Relaxed structures: Al6NAsSb4

The amount of Te in Al6NAsSb4 was varied, by putting it in place of one Sb atom (site 1 of 4) in cells of 72, 48 and 24 atoms. In each cell the atoms and the lattice relaxed.

Al6NAsSb4 (C2), relaxed in r2SCAN+D3(BJ)-ATM (our DFT code):
{"group": "C2", "cell": {"a": 5.761, "b": 17.097, "c": 5.772, "beta": 90.04}, "sites": [["Al", "4c", 0.2017, 0.5645, 0.3009], ["Al", "4c", 0.2129, 0.4307, 0.6898], ["Al", "4c", 0.2353, 0.7549, 0.7602], ["As", "2b", 0, 0.8404, 0.5], ["N", "2b", 0, 0.4973, 0.5], ["Sb", "2a", 0, 0.3462, 0], ["Sb", "2a", 0, 0.6551, 0], ["Sb", "2a", 0, 0.9978, 0], ["Sb", "2b", 0, 0.1631, 0.5]]}

Al6NAsSb4 (C2), relaxed in LDA (CP2K):
{"group": "C2", "cell": {"a": 5.727, "b": 16.939, "c": 5.734, "beta": 90.02}, "sites": [["Al", "4c", 0.2024, 0.5646, 0.3016], ["Al", "4c", 0.2128, 0.4307, 0.6895], ["Al", "4c", 0.2356, 0.7547, 0.7624], ["As", "2b", 0, 0.8401, 0.5], ["N", "2b", 0, 0.4974, 0.5], ["Sb", "2a", 0, 0.3467, 0], ["Sb", "2a", 0, 0.6544, 0], ["Sb", "2a", 0, 0.9977, 0], ["Sb", "2b", 0, 0.1634, 0.5]]}

Te substituting for Sb (site 1 of 4) in Al6NAsSb4 (C2), 4.17% Te, relaxed in r2SCAN (our DFT code):
{"group": "C2", "cell": {"a": 17.35, "b": 17.181, "c": 12.96, "beta": 116.55}, "sites": [["Al", "4c", 0.0185, 0.7633, 0.8445], ["Al", "4c", 0.0191, 0.2651, 0.3455], ["Al", "4c", 0.038, 0.0919, 0.8743], ["Al", "4c", 0.0382, 0.588, 0.3792], ["Al", "4c", 0.0495, 0.3975, 0.8493], ["Al", "4c", 0.0504, 0.8967, 0.3506], ["Al", "4c", 0.1177, 0.3973, 0.6502], ["Al", "4c", 0.121, 0.8949, 0.1537], ["Al", "4c", 0.1277, 0.0883, 0.6212], ["Al", "4c", 0.1284, 0.5876, 0.1201], ["Al", "4c", 0.1472, 0.2655, 0.1549], ["Al", "4c", 0.1475, 0.7646, 0.6553], ["Al", "4c", 0.186, 0.2644, 0.8441], ["Al", "4c", 0.187, 0.7634, 0.3459], ["Al", "4c", 0.2048, 0.5881, 0.8795], ["Al", "4c", 0.2054, 0.0882, 0.3824], ["Al", "4c", 0.2157, 0.3976, 0.3488], ["Al", "4c", 0.2157, 0.8975, 0.8496], ["As", "4c", 0.0835, 0.674, 0.7499], ["As", "4c", 0.085, 0.1749, 0.2518], ["As", "4c", 0.2499, 0.1735, 0.7503], ["N", "4c", 0.0837, 0.3306, 0.7499], ["N", "4c", 0.0838, 0.8305, 0.2496], ["N", "4c", 0.2499, 0.8308, 0.7504], ["Sb", "2a", 0, 0.3318, 0], ["Sb", "2a", 0, 0.6785, 0], ["Sb", "2b", 0, 0.1796, 0.5], ["Sb", "2b", 0, 0.4885, 0.5], ["Sb", "2b", 0, 0.8309, 0.5], ["Sb", "4c", 0.0819, 0.9953, 0.75], ["Sb", "4c", 0.0831, 0.4959, 0.2497], ["Sb", "4c", 0.1655, 0.8305, 0.9991], ["Sb", "4c", 0.166, 0.6794, 0.4999], ["Sb", "4c", 0.1664, 0.9884, 0.5016], ["Sb", "4c", 0.1668, 0.3315, 0.4996], ["Sb", "4c", 0.1671, 0.4882, 0.9998], ["Sb", "4c", 0.1672, 0.1798, 0.001], ["Sb", "4c", 0.2493, 0.9969, 0.2508], ["Te", "2a", 0, 0.9903, 0]]}

Te substituting for Sb (site 1 of 4) in Al6NAsSb4 (C2), 4.17% Te, relaxed in PBEsol (our DFT code):
{"group": "C2", "cell": {"a": 17.326, "b": 17.091, "c": 12.931, "beta": 116.54}, "sites": [["Al", "4c", 0.0179, 0.7635, 0.8436], ["Al", "4c", 0.019, 0.2655, 0.3448], ["Al", "4c", 0.038, 0.092, 0.875], ["Al", "4c", 0.0382, 0.5881, 0.3802], ["Al", "4c", 0.0493, 0.3971, 0.8485], ["Al", "4c", 0.0502, 0.8961, 0.3499], ["Al", "4c", 0.1181, 0.3969, 0.651], ["Al", "4c", 0.1214, 0.8949, 0.1538], ["Al", "4c", 0.1274, 0.0884, 0.6204], ["Al", "4c", 0.1284, 0.5875, 0.1191], ["Al", "4c", 0.1473, 0.266, 0.1555], ["Al", "4c", 0.1478, 0.765, 0.6561], ["Al", "4c", 0.1857, 0.2645, 0.8434], ["Al", "4c", 0.1868, 0.7639, 0.3448], ["Al", "4c", 0.2049, 0.5882, 0.8803], ["Al", "4c", 0.2057, 0.0883, 0.3841], ["Al", "4c", 0.2153, 0.8971, 0.849], ["Al", "4c", 0.2154, 0.3973, 0.348], ["As", "4c", 0.0835, 0.674, 0.7498], ["As", "4c", 0.0854, 0.1749, 0.2522], ["As", "4c", 0.2499, 0.1732, 0.7503], ["N", "4c", 0.0838, 0.3306, 0.7499], ["N", "4c", 0.084, 0.8306, 0.2493], ["N", "4c", 0.2499, 0.8309, 0.7505], ["Sb", "2a", 0, 0.3321, 0], ["Sb", "2a", 0, 0.6791, 0], ["Sb", "2b", 0, 0.1806, 0.5], ["Sb", "2b", 0, 0.4874, 0.5], ["Sb", "2b", 0, 0.8305, 0.5], ["Sb", "4c", 0.0817, 0.9953, 0.7499], ["Sb", "4c", 0.083, 0.4962, 0.2496], ["Sb", "4c", 0.1654, 0.8298, 0.9989], ["Sb", "4c", 0.1658, 0.6806, 0.4997], ["Sb", "4c", 0.1662, 0.9873, 0.5018], ["Sb", "4c", 0.1669, 0.3315, 0.4996], ["Sb", "4c", 0.1671, 0.1807, 0.0011], ["Sb", "4c", 0.1673, 0.4871, 0.9997], ["Sb", "4c", 0.2495, 0.9975, 0.2513], ["Te", "2a", 0, 0.9895, 0]]}

Te substituting for Sb (site 1 of 4) in Al6NAsSb4 (C2), 4.17% Te, relaxed in r2SCAN+D3(BJ)-ATM (our DFT code):
{"group": "C2", "cell": {"a": 17.285, "b": 17.114, "c": 12.911, "beta": 116.55}, "sites": [["Al", "4c", 0.0185, 0.7633, 0.8444], ["Al", "4c", 0.0192, 0.2651, 0.3455], ["Al", "4c", 0.038, 0.0919, 0.8744], ["Al", "4c", 0.0382, 0.588, 0.3795], ["Al", "4c", 0.0494, 0.3975, 0.8493], ["Al", "4c", 0.0503, 0.8966, 0.3505], ["Al", "4c", 0.1178, 0.3973, 0.6504], ["Al", "4c", 0.121, 0.8949, 0.1536], ["Al", "4c", 0.1278, 0.0883, 0.6212], ["Al", "4c", 0.1285, 0.5876, 0.1201], ["Al", "4c", 0.1472, 0.2655, 0.155], ["Al", "4c", 0.1475, 0.7646, 0.6553], ["Al", "4c", 0.186, 0.2644, 0.8442], ["Al", "4c", 0.187, 0.7634, 0.3456], ["Al", "4c", 0.2046, 0.5881, 0.8794], ["Al", "4c", 0.2053, 0.0882, 0.3824], ["Al", "4c", 0.2156, 0.3976, 0.3489], ["Al", "4c", 0.2157, 0.8975, 0.8495], ["As", "4c", 0.0834, 0.674, 0.7497], ["As", "4c", 0.085, 0.1749, 0.2518], ["As", "4c", 0.2499, 0.1735, 0.7504], ["N", "4c", 0.0837, 0.3306, 0.75], ["N", "4c", 0.0838, 0.8305, 0.2496], ["N", "4c", 0.2499, 0.8308, 0.7503], ["Sb", "2a", 0, 0.3318, 0], ["Sb", "2a", 0, 0.6786, 0], ["Sb", "2b", 0, 0.1797, 0.5], ["Sb", "2b", 0, 0.4883, 0.5], ["Sb", "2b", 0, 0.8309, 0.5], ["Sb", "4c", 0.0819, 0.9953, 0.75], ["Sb", "4c", 0.0831, 0.496, 0.2497], ["Sb", "4c", 0.1655, 0.8306, 0.999], ["Sb", "4c", 0.1661, 0.6796, 0.4999], ["Sb", "4c", 0.1664, 0.9883, 0.5016], ["Sb", "4c", 0.1668, 0.3315, 0.4997], ["Sb", "4c", 0.1671, 0.4881, 0.9998], ["Sb", "4c", 0.1672, 0.1798, 0.0011], ["Sb", "4c", 0.2493, 0.997, 0.2507], ["Te", "2a", 0, 0.9903, 0]]}

Te substituting for Sb (site 1 of 4) in Al6NAsSb4 (C2), 4.17% Te, relaxed in HSE06 (our DFT code):
{"group": "C2", "cell": {"a": 17.318, "b": 17.148, "c": 12.942, "beta": 116.55}, "sites": [["Al", "4c", 0.0183, 0.7635, 0.8441], ["Al", "4c", 0.019, 0.2652, 0.3454], ["Al", "4c", 0.0382, 0.0917, 0.8748], ["Al", "4c", 0.0385, 0.588, 0.3799], ["Al", "4c", 0.0495, 0.3975, 0.8493], ["Al", "4c", 0.0503, 0.8964, 0.3502], ["Al", "4c", 0.1178, 0.3973, 0.6507], ["Al", "4c", 0.1212, 0.8947, 0.1535], ["Al", "4c", 0.1275, 0.0882, 0.6208], ["Al", "4c", 0.1281, 0.5875, 0.1196], ["Al", "4c", 0.1473, 0.2656, 0.1552], ["Al", "4c", 0.1477, 0.7648, 0.6554], ["Al", "4c", 0.1858, 0.2646, 0.8441], ["Al", "4c", 0.1869, 0.7636, 0.3453], ["Al", "4c", 0.2049, 0.588, 0.8799], ["Al", "4c", 0.2056, 0.088, 0.3829], ["Al", "4c", 0.2156, 0.3975, 0.3491], ["Al", "4c", 0.2157, 0.8974, 0.849], ["As", "4c", 0.0834, 0.674, 0.7496], ["As", "4c", 0.085, 0.1748, 0.2519], ["As", "4c", 0.2499, 0.1734, 0.7505], ["N", "4c", 0.0836, 0.3308, 0.7501], ["N", "4c", 0.0839, 0.8306, 0.2494], ["N", "4c", 0.2499, 0.3309, 0.2499], ["Sb", "2a", 0, 0.3317, 0], ["Sb", "2a", 0, 0.679, 0], ["Sb", "2b", 0, 0.1799, 0.5], ["Sb", "2b", 0, 0.4882, 0.5], ["Sb", "2b", 0, 0.8309, 0.5], ["Sb", "4c", 0.0818, 0.9953, 0.7498], ["Sb", "4c", 0.0831, 0.496, 0.2498], ["Sb", "4c", 0.1658, 0.8305, 0.9987], ["Sb", "4c", 0.1662, 0.6799, 0.4998], ["Sb", "4c", 0.1662, 0.988, 0.5015], ["Sb", "4c", 0.1666, 0.3314, 0.4999], ["Sb", "4c", 0.1672, 0.1801, 0.0011], ["Sb", "4c", 0.1672, 0.488, 0], ["Sb", "4c", 0.2492, 0.997, 0.2506], ["Te", "2a", 0, 0.9901, 0]]}

Te substituting for Sb (site 1 of 4) in Al6NAsSb4 (C2), 4.17% Te, relaxed in LDA (CP2K):
{"group": "C2", "cell": {"a": 17.189, "b": 16.966, "c": 12.817, "beta": 116.57}, "sites": [["Al", "4c", 0.0182, 0.7632, 0.8442], ["Al", "4c", 0.0191, 0.2651, 0.3454], ["Al", "4c", 0.0385, 0.0918, 0.8752], ["Al", "4c", 0.0386, 0.5878, 0.3805], ["Al", "4c", 0.0492, 0.3977, 0.8491], ["Al", "4c", 0.0501, 0.8968, 0.3504], ["Al", "4c", 0.1182, 0.3975, 0.6505], ["Al", "4c", 0.1216, 0.8952, 0.1536], ["Al", "4c", 0.1272, 0.0882, 0.62], ["Al", "4c", 0.128, 0.5873, 0.1188], ["Al", "4c", 0.1471, 0.2656, 0.155], ["Al", "4c", 0.1475, 0.7646, 0.6555], ["Al", "4c", 0.186, 0.2643, 0.844], ["Al", "4c", 0.187, 0.7635, 0.3456], ["Al", "4c", 0.2052, 0.5879, 0.8806], ["Al", "4c", 0.206, 0.088, 0.384], ["Al", "4c", 0.2152, 0.3978, 0.3485], ["Al", "4c", 0.2152, 0.8976, 0.8493], ["As", "4c", 0.0834, 0.6737, 0.7497], ["As", "4c", 0.0852, 0.1747, 0.2521], ["As", "4c", 0.2499, 0.173, 0.7504], ["N", "4c", 0.0838, 0.3308, 0.7499], ["N", "4c", 0.0839, 0.8307, 0.2495], ["N", "4c", 0.2499, 0.831, 0.7504], ["Sb", "2a", 0, 0.3319, 0], ["Sb", "2a", 0, 0.6788, 0], ["Sb", "2b", 0, 0.1801, 0.5], ["Sb", "2b", 0, 0.4878, 0.5], ["Sb", "2b", 0, 0.8307, 0.5], ["Sb", "4c", 0.0818, 0.9955, 0.7497], ["Sb", "4c", 0.083, 0.4963, 0.2496], ["Sb", "4c", 0.1655, 0.8301, 0.9988], ["Sb", "4c", 0.1659, 0.68, 0.4998], ["Sb", "4c", 0.1664, 0.9877, 0.5018], ["Sb", "4c", 0.1668, 0.3314, 0.4996], ["Sb", "4c", 0.1673, 0.1803, 0.0012], ["Sb", "4c", 0.1673, 0.4875, 0.9998], ["Sb", "4c", 0.2495, 0.9975, 0.2511], ["Te", "2a", 0, 0.9898, 0]]}

Te substituting for Sb (site 1 of 4) in Al6NAsSb4 (C2), 6.25% Te, relaxed in r2SCAN (our DFT code):
48
Lattice="2.8925 8.5934 -5.8017 2.8925 -8.5934 -5.8017 -11.5621 0 0.004" pbc="T T T"
Al 4.058 1.096 -9.855
Al -4.104 -1.187 -9.803
Al 1.649 -1.175 -9.797
Al -1.684 1.056 -9.816
As -5.796 -2.721 -8.718
As 0.003 -2.745 -8.698
N -2.879 -0.048 -8.7
N 2.885 -0.043 -8.704
Sb -5.755 2.778 -8.698
Sb -0.019 2.81 -8.698
Al -7.439 -1.161 -7.601
Al -1.653 -1.203 -7.589
Al 1.707 1.092 -7.557
Al -4.035 1.094 -7.527
Al -4.397 -4.158 -7.259
Al 1.361 -4.222 -7.198
Al -7.301 4.375 -7.208
Al -1.53 4.388 -7.171
Te -5.779 -5.899 -5.799
Sb 0.002 -5.935 -5.801
Sb -8.658 -2.652 -5.815
Sb -2.9 -2.652 -5.783
Sb 0.002 -0.05 -5.801
Sb -5.779 -0.032 -5.799
Sb -2.88 2.665 -5.774
Sb 2.884 2.665 -5.827
Sb -5.779 5.934 -5.799
Sb 0.002 5.976 -5.801
Sb -8.65 8.558 -5.789
Sb -2.908 8.558 -5.809
Al -1.357 -4.222 -4.404
Al -4.257 4.375 -4.39
Al 1.534 4.388 -4.431
Al -7.161 -4.158 -4.338
Al -7.523 1.094 -4.071
Al -4.119 -1.161 -3.997
Al 1.657 -1.203 -4.013
Al -1.703 1.092 -4.044
As -5.762 -2.721 -2.879
As 0.001 -2.745 -2.904
N -8.679 -0.048 -2.897
N -2.881 -0.043 -2.897
Sb -5.803 2.778 -2.9
Sb 0.023 2.81 -2.903
Al -7.454 -1.187 -1.795
Al -1.645 -1.175 -1.805
Al -9.874 1.056 -1.781
Al -4.054 1.096 -1.746

Te substituting for Sb (site 1 of 4) in Al6NAsSb4 (C2), 6.25% Te, relaxed in PBEsol (our DFT code):
48
Lattice="2.8859 8.5471 -5.7899 2.8859 -8.5471 -5.7899 -11.5424 0 0.0006" pbc="T T T"
Al -4.098 -1.177 -9.775
Al 1.64 -1.162 -9.768
Al -1.679 1.049 -9.797
Al 4.049 1.083 -9.827
As -5.792 -2.705 -8.705
As 0 -2.733 -8.682
N -2.875 -0.048 -8.687
N 2.875 -0.041 -8.687
Sb -5.745 2.763 -8.681
Sb -0.023 2.805 -8.68
Al -1.654 -1.192 -7.586
Al -7.429 -1.146 -7.597
Al 1.694 1.08 -7.552
Al -4.028 1.08 -7.521
Al 1.352 -4.197 -7.172
Al -4.397 -4.135 -7.237
Al -7.293 4.35 -7.188
Al -1.534 4.368 -7.142
Te -5.771 -5.883 -5.789
Sb 0 -5.92 -5.79
Sb -8.644 -2.623 -5.807
Sb -2.898 -2.623 -5.772
Sb 0 -0.058 -5.79
Sb -5.771 -0.034 -5.789
Sb -2.875 2.632 -5.762
Sb 2.876 2.632 -5.818
Sb -5.771 5.914 -5.789
Sb 0 5.964 -5.79
Sb -8.638 8.505 -5.777
Sb -2.904 8.505 -5.802
Al -1.352 -4.197 -4.407
Al -4.249 4.35 -4.391
Al 1.535 4.368 -4.437
Al -7.145 -4.135 -4.342
Al -7.514 1.08 -4.058
Al 1.654 -1.192 -3.994
Al -4.112 -1.146 -3.982
Al -1.693 1.08 -4.028
As -5.75 -2.705 -2.874
As 0 -2.733 -2.898
N -8.667 -0.048 -2.892
N -2.874 -0.041 -2.893
Sb -5.796 2.763 -2.898
Sb 0.024 2.805 -2.899
Al -7.444 -1.177 -1.804
Al -1.639 -1.162 -1.812
Al -9.863 1.049 -1.782
Al -4.048 1.083 -1.752

Te substituting for Sb (site 1 of 4) in Al6NAsSb4 (C2), 6.25% Te, relaxed in r2SCAN+D3(BJ)-ATM (our DFT code):
48
Lattice="2.8815 8.5597 -5.7797 2.8815 -8.5597 -5.7797 -11.5195 0 0.0032" pbc="T T T"
Al -4.09 -1.182 -9.765
Al 1.64 -1.17 -9.759
Al -1.678 1.053 -9.78
Al 4.042 1.091 -9.818
As -5.776 -2.71 -8.686
As 0.002 -2.735 -8.666
N -2.869 -0.049 -8.668
N 2.873 -0.042 -8.672
Sb -5.734 2.767 -8.666
Sb -0.02 2.801 -8.665
Al -7.412 -1.156 -7.574
Al -1.647 -1.198 -7.561
Al -4.021 1.088 -7.499
Al 1.698 1.087 -7.53
Al 1.354 -4.205 -7.171
Al -4.383 -4.142 -7.232
Al -7.274 4.357 -7.182
Al -1.526 4.372 -7.142
Te -5.758 -5.878 -5.777
Sb 0.002 -5.912 -5.779
Sb -8.626 -2.642 -5.794
Sb -2.89 -2.642 -5.761
Sb 0.002 -0.052 -5.779
Sb -5.758 -0.032 -5.777
Sb -2.87 2.652 -5.752
Sb 2.873 2.652 -5.806
Sb -5.758 5.911 -5.777
Sb 0.002 5.956 -5.779
Sb -8.619 8.525 -5.767
Sb -2.898 8.525 -5.787
Al -1.351 -4.205 -4.386
Al -4.242 4.357 -4.373
Al 1.529 4.372 -4.416
Al -7.134 -4.142 -4.323
Al -7.495 1.088 -4.055
Al -4.104 -1.156 -3.981
Al 1.65 -1.198 -3.996
Al -1.695 1.087 -4.028
As -5.741 -2.71 -2.869
As 0.001 -2.735 -2.892
N -8.647 -0.049 -2.887
N -2.87 -0.042 -2.886
Sb -5.783 2.767 -2.889
Sb 0.024 2.801 -2.893
Al -7.426 -1.182 -1.789
Al -1.637 -1.17 -1.799
Al -9.838 1.053 -1.775
Al -4.039 1.091 -1.74

Te substituting for Sb (site 1 of 4) in Al6NAsSb4 (C2), 6.25% Te, relaxed in HSE06 (our DFT code):
48
Lattice="2.8849 8.5781 -5.7934 2.8849 -8.5781 -5.7934 -11.532 0 0.0038" pbc="T T T"
Al -4.092 -1.185 -9.782
Al 1.645 -1.172 -9.776
Al -1.675 1.057 -9.799
Al 4.047 1.094 -9.838
As -5.782 -2.721 -8.706
As 0.003 -2.745 -8.686
N -2.871 -0.046 -8.69
N 2.878 -0.041 -8.692
Sb -5.74 2.775 -8.685
Sb -0.018 2.811 -8.684
Al -7.421 -1.158 -7.595
Al -1.649 -1.2 -7.584
Al 1.701 1.09 -7.551
Al -4.025 1.091 -7.521
Al -4.385 -4.153 -7.244
Al 1.359 -4.215 -7.182
Al -7.28 4.365 -7.192
Al -1.525 4.379 -7.152
Te -5.764 -5.894 -5.791
Sb 0.002 -5.929 -5.792
Sb -8.636 -2.641 -5.807
Sb -2.892 -2.641 -5.775
Sb 0.002 -0.052 -5.792
Sb -5.764 -0.033 -5.791
Sb -2.873 2.653 -5.766
Sb 2.877 2.653 -5.819
Sb -5.764 5.93 -5.791
Sb 0.002 5.974 -5.792
Sb -8.628 8.54 -5.78
Sb -2.9 8.54 -5.801
Al -1.355 -4.215 -4.403
Al -4.248 4.365 -4.389
Al 1.529 4.379 -4.432
Al -7.143 -4.153 -4.337
Al -7.503 1.091 -4.06
Al -4.108 -1.158 -3.986
Al 1.653 -1.2 -4
Al -1.697 1.09 -4.034
As -5.746 -2.721 -2.875
As 0.001 -2.745 -2.899
N -8.658 -0.046 -2.891
N -2.874 -0.041 -2.893
Sb -5.788 2.775 -2.896
Sb 0.022 2.811 -2.901
Al -7.436 -1.185 -1.799
Al -1.641 -1.172 -1.809
Al -9.853 1.057 -1.782
Al -4.044 1.094 -1.747

Te substituting for Sb (site 1 of 4) in Al6NAsSb4 (C2), 6.25% Te, relaxed in LDA (CP2K):
48
Lattice="2.8639 8.4849 -5.7371 2.8639 -8.4849 -5.7371 -11.4542 0 0.0006" pbc="T T T"
Al -4.068 -1.173 -9.693
Al 1.628 -1.16 -9.686
Al -1.662 1.049 -9.709
Al 4.021 1.085 -9.743
As -5.747 -2.691 -8.626
As 0 -2.717 -8.603
N -2.854 -0.045 -8.606
N 2.853 -0.039 -8.608
Sb -5.704 2.746 -8.601
Sb -0.021 2.784 -8.601
Al -1.64 -1.188 -7.509
Al -7.372 -1.144 -7.521
Al 1.68 1.081 -7.477
Al -4.003 1.082 -7.447
Al -4.355 -4.107 -7.169
Al 1.346 -4.171 -7.104
Al -7.233 4.315 -7.117
Al -1.517 4.331 -7.076
Sb -8.58 -2.61 -5.755
Sb 2.854 2.619 -5.763
Sb 0 -5.871 -5.737
Te -5.727 -5.835 -5.737
Sb -2.874 -2.61 -5.718
Sb 0 -0.054 -5.737
Sb -5.727 -0.034 -5.737
Sb -2.854 2.619 -5.71
Sb -5.727 5.866 -5.737
Sb 0 5.911 -5.737
Sb -8.573 8.445 -5.725
Sb -2.881 8.445 -5.748
Al -1.346 -4.171 -4.37
Al -4.22 4.315 -4.356
Al 1.517 4.331 -4.398
Al -7.098 -4.107 -4.304
Al 1.641 -1.188 -3.965
Al -4.082 -1.144 -3.952
Al -7.45 1.082 -4.026
Al -1.679 1.081 -3.997
As 0 -2.717 -2.871
N -8.599 -0.045 -2.867
N -2.853 -0.039 -2.866
Sb -5.749 2.746 -2.872
Sb 0.021 2.784 -2.873
As -5.706 -2.691 -2.848
Al -7.386 -1.173 -1.78
Al -1.628 -1.16 -1.788
Al -9.792 1.049 -1.764
Al -4.021 1.085 -1.731

Te substituting for Sb (site 1 of 4) in Al6NAsSb4 (C2), 12.5% Te, relaxed in r2SCAN (our DFT code):
24
Lattice="5.7746 0.0008 5.8028 -5.7797 -0.0016 5.8078 2.8868 -8.6086 -0.0007" pbc="T T T"
Sb 0.017 -0.042 0.021
Al 1.158 -7.526 1.754
Al 1.673 -1.187 1.81
Sb 2.886 -5.83 2.902
As -0.019 -2.734 2.879
Al -1.229 -7.561 4.015
Al -1.665 -1.176 3.989
Al 4.135 -1.178 4.003
Al 4.613 -7.529 4.052
Al 1.386 -4.159 4.338
Sb 5.769 -5.959 5.804
Te 0 -5.913 5.804
Sb -2.882 -2.656 5.797
Sb 2.877 -2.632 5.814
Sb -0.02 -0.038 5.784
Al 4.416 -4.224 7.181
Al -1.39 -4.171 7.27
Al 1.22 -7.563 7.596
Al 1.626 -1.167 7.611
Sb 2.882 -5.778 8.706
As 0.014 -2.747 8.731
N -2.878 -0.047 8.704
N 2.871 -0.041 8.712
Al 1.349 -4.235 10.237

Te substituting for Sb (site 1 of 4) in Al6NAsSb4 (C2), 12.5% Te, relaxed in PBEsol (our DFT code):
24
Lattice="5.7649 0.0012 5.7914 -5.765 -0.003 5.7915 2.8794 -8.5616 0.0013" pbc="T T T"
Sb 0.016 -0.052 0.026
Al 1.156 -7.495 1.763
Al 1.674 -1.179 1.82
Sb 2.88 -5.797 2.898
As -0.021 -2.722 2.868
Al -1.239 -7.518 4.005
Al 4.602 -7.497 4.034
Al -1.663 -1.167 3.967
Al 4.132 -1.165 3.982
Al 1.382 -4.134 4.34
Sb 5.758 -5.952 5.794
Te 0.005 -5.898 5.79
Sb -2.873 -2.628 5.781
Sb 2.872 -2.594 5.802
Sb -0.016 -0.049 5.765
Al 4.415 -4.197 7.146
Al -1.382 -4.152 7.241
Al 1.232 -7.523 7.582
Al 1.619 -1.153 7.609
Sb 2.879 -5.73 8.685
As 0.019 -2.74 8.713
N -2.863 -0.045 8.678
N 2.862 -0.038 8.698
Al 1.344 -4.213 10.231

Te substituting for Sb (site 1 of 4) in Al6NAsSb4 (C2), 12.5% Te, relaxed in r2SCAN+D3(BJ)-ATM (our DFT code):
24
Lattice="5.7516 0.0007 5.7784 -5.7594 -0.0014 5.7862 2.8761 -8.5734 -0.0014" pbc="T T T"
Sb 0.017 -0.041 0.021
Al 1.154 -7.497 1.747
Al 1.665 -1.183 1.805
Sb 2.875 -5.804 2.891
As -0.02 -2.724 2.868
Al -1.227 -7.529 4
Al 4.593 -7.5 4.032
Al -1.659 -1.172 3.972
Al 4.121 -1.173 3.984
Al 1.379 -4.143 4.322
Te 0 -5.891 5.781
Sb 5.745 -5.938 5.779
Sb -2.873 -2.642 5.774
Sb 2.865 -2.618 5.79
Sb -0.021 -0.037 5.761
Al 4.399 -4.206 7.15
Al -1.386 -4.155 7.24
Al 1.215 -7.533 7.566
Al 1.616 -1.162 7.582
Sb 2.869 -5.751 8.67
As 0.013 -2.737 8.697
N -2.869 -0.047 8.669
N 2.857 -0.041 8.678
Al 1.341 -4.218 10.197

Te substituting for Sb (site 1 of 4) in Al6NAsSb4 (C2), 12.5% Te, relaxed in HSE06 (our DFT code):
24
Lattice="5.764 0.0012 5.7972 -5.765 -0.0013 5.7982 2.8804 -8.5882 -0.0002" pbc="T T T"
Sb 0.017 -0.047 0.021
Al 1.155 -7.509 1.754
Al 1.672 -1.183 1.813
Sb 2.88 -5.817 2.9
As -0.019 -2.731 2.875
Al -1.228 -7.54 4.008
Al 4.604 -7.512 4.044
Al -1.661 -1.171 3.979
Al 4.127 -1.172 3.993
Al 1.386 -4.151 4.338
Sb 5.757 -5.951 5.798
Te 0.003 -5.903 5.796
Sb -2.873 -2.644 5.788
Sb 2.872 -2.617 5.807
Sb -0.018 -0.041 5.776
Al 4.408 -4.213 7.166
Al -1.385 -4.164 7.255
Al 1.223 -7.543 7.588
Al 1.625 -1.16 7.607
Sb 2.879 -5.76 8.695
As 0.018 -2.745 8.72
N -2.868 -0.043 8.689
N 2.866 -0.037 8.704
Al 1.351 -4.226 10.23

Te substituting for Sb (site 1 of 4) in Al6NAsSb4 (C2), 12.5% Te, relaxed in LDA (CP2K):
24
Lattice="5.7203 0.002 5.7364 -5.7237 -0.0029 5.7397 2.8573 -8.4988 -0.0002" pbc="T T T"
Sb 0.014 -0.047 0.026
Al 1.15 -7.428 1.741
Al 1.658 -1.175 1.795
As -0.021 -2.707 2.842
Sb 2.858 -5.752 2.87
Al -1.649 -1.163 3.937
Al -1.235 -7.458 3.969
Al 4.563 -7.432 3.999
Al 4.1 -1.163 3.951
Al 1.377 -4.107 4.302
Te 0.001 -5.85 5.737
Sb 5.713 -5.899 5.737
Sb -2.854 -2.612 5.727
Sb 2.85 -2.583 5.748
Sb -0.017 -0.044 5.712
Al 4.374 -4.171 7.078
Al -1.38 -4.122 7.172
Al 1.223 -7.462 7.509
Al 1.606 -1.15 7.531
Sb 2.854 -5.687 8.604
As 0.017 -2.722 8.633
N -2.846 -0.044 8.599
N 2.84 -0.035 8.615
Al 1.338 -4.186 10.138
